Ga4Al2N5P (P3m1)

The starting structure is that of GaN (P6_3mc), with 1/6 of the N replaced by P and 1/3 of the Ga replaced by Al in one ordered arrangement.

How was it computed?
Our DFT code relaxed the cell in r2SCAN, with our DFT code's soft PAW datasets, plane waves to 500 eV, Gaussian smearing of 0.1 eV. A copy was also relaxed with LDA (our DFT code) and the machine-learned potential MACE-MPA-0.

Computing times, on virtual CPUs of a shared Intel Xeon (Granite Rapids) server
Method | k-points | One run
r2SCAN (our DFT code) | 11×11×2 | 95 s on 1 CPU
r2SCAN (VASP) | 11×11×2 | not given
LDA (our DFT code) | 11×11×2 | 64 s on 1 CPU
LAK (VASP) | 11×11×2 | not given
HSEsol (our DFT code) | 6×6×1 | 3.6 min on 1 CPU
MACE-MPA-0 | n/a | under 1 s on 1 CPU
One run is the wall time to compute the 12-atom cell from scratch, at fixed geometry with those k-points, plus any analysis of its bands, orbitals and charges, which differs between methods.

The density of states is a broadened average over interpolated bands, and can be 20% or more from the value at the Fermi level itself. The formation energy's elemental references include orthorhombic P.

Where are the atoms?
The crystal is trigonal (P3m1). Its primitive cell in POSCAR format:
Ga4Al2N5P
1.0
-3.2591 0 0
1.6295 2.8225 0
0 0 -16.1752
N Al P Ga
5 2 1 4
Direct
0.6667 0.3333 0.7302
0.3333 0.6667 0.8808
0.6667 0.3333 0.3582
0.6667 0.3333 0.0399
0.3333 0.6667 0.1988
0.6667 0.3333 0.8473
0.6667 0.3333 0.4745
0.3333 0.6667 0.5466
0.3333 0.6667 0.6917
0.3333 0.6667 0.3193
0.6667 0.3333 0.1607
0.3333 0.6667 0.0021

What is known of its stability?
At 0 K, MACE-MPA-0 finds no imaginary vibration in a supercell of 48 atoms.

What does the calculation predict?
Property | r2SCAN | LDA | MACE-MPA-0
Formation energy (eV/atom) | −0.695 | −0.773 | −0.601
Volume per atom (Å³) | 12.40 | 12.05 | 12.70
Bulk modulus (GPa) | n/a | n/a | 129
Density of states within 0.4 eV of E_F (states/eV per atom) | 0.04 | 0.05 | n/a

It has no band gap in r2SCAN.